Sn6SSe3Te2 (Pm)

This crystal was modelled from Pb6SSe3Te2 (Pm; itself made from PbSe by substitution) by replacing Pb by Sn.

Method
PBEsol: plane-wave DFT (VASP), gave the structure
PET-OMAD-S: machine-learned potential, relaxed for itself

Computing times, on virtual CPUs of a shared server
Method | k-points | One run
PBEsol (VASP) | 3×6×2 | 4.9 min on 1 CPU
PET-OMAD-S | n/a | under 1 s on 1 CPU
One run is the wall time to compute the 12-atom cell from scratch, at fixed geometry with those k-points, plus any analysis of its bands, orbitals and charges, which differs between methods.

The formation energy's elemental references include the S8 molecule.

Structure
data_Sn6SSe3Te2
_symmetry_space_group_name_H-M 'Pm'
_symmetry_Int_Tables_number 6
_cell_length_a 7.404
_cell_length_b 4.263
_cell_length_c 10.414
_cell_angle_alpha 90
_cell_angle_beta 90.19
_cell_angle_gamma 90
loop_
_atom_site_label
_atom_site_fract_x
_atom_site_fract_y
_atom_site_fract_z
S1 0.5096 0.5 0.4912
Se1 0.0024 0 0.4928
Se2 0.6704 0 0.1742
Se3 0.1749 0.5 0.1778
Te1 0.337 0 0.8327
Te2 0.8367 0.5 0.8284
Sn1 0.9969 0 0.0138
Sn2 0.6571 0 0.6439
Sn3 0.3343 0 0.3385
Sn4 0.495 0.5 0.0168
Sn5 0.1655 0.5 0.651
Sn6 0.8202 0.5 0.3387

Properties
Method | Formation energy (eV/atom) | Volume per atom (Å³) | Bulk modulus (GPa)
PBEsol | −0.387 | 27.39 | n/a
PET-OMAD-S | −0.390 | 27.33 | 46

mBJ in the program VASP has no result, as it failed a test of convergence.

Stability
At 0 K, PET-OMAD-S finds no imaginary vibration in a supercell of 24 atoms.